Orthorhombic Ag2Cu3NiSn2 from first principles

The starting structure is that of Cu3Sn (P6_3/mmc), with 1/3 of the Cu replaced by Ag and 1/6 of the Cu replaced by Ni in one ordered arrangement.

PBEsol: plane-wave DFT (VASP), gave the structure
PET-OMat-S: machine-learned potential, relaxed for itself

Computing times, on virtual CPUs of a shared server
Method | k-points | One run
PBEsol (VASP) | 9×8×8 | 1.8 min on 4 CPUs
r2SCAN (VASP) | 9×8×8 | 4.5 min on 12 CPUs
PET-OMat-S | n/a | under 1 s on 1 CPU
One run is the wall time to compute the 8-atom cell from scratch, at fixed geometry with those k-points, plus any analysis of its bands, orbitals and charges, which differs between methods.

The density of states is a broadened average over interpolated bands, and can be 20% or more from the value at the Fermi level itself. The properties listed below are for a state with no moment on Ni. The k-mesh alone can make changes of about 3% in the density of states, so its trend here is hardly resolved.

Method | Formation energy (eV/atom) | Bulk modulus (GPa) | Density of states within 0.4 eV of E_F (states/eV per atom)
PBEsol | 0.010 | n/a | 0.39
PET-OMat-S | 0.036 | 97 | n/a

At 0 K, PET-OMat-S finds no imaginary vibration in a supercell of 64 atoms.

Orthorhombic, Amm2 (No. 38), with a = 4.369 Å, b = 5.511 Å, c = 10.045 Å
Ni 2a (0, 0, 0.1654)
Cu 2b (1/2, 0, 0.8401), 4e (1/2, 0.234, 0.0792)
Ag 4d (0, 0.256, 0.4256)
Sn 2b (1/2, 0, 0.3143), 2a (0, 0, 0.6706)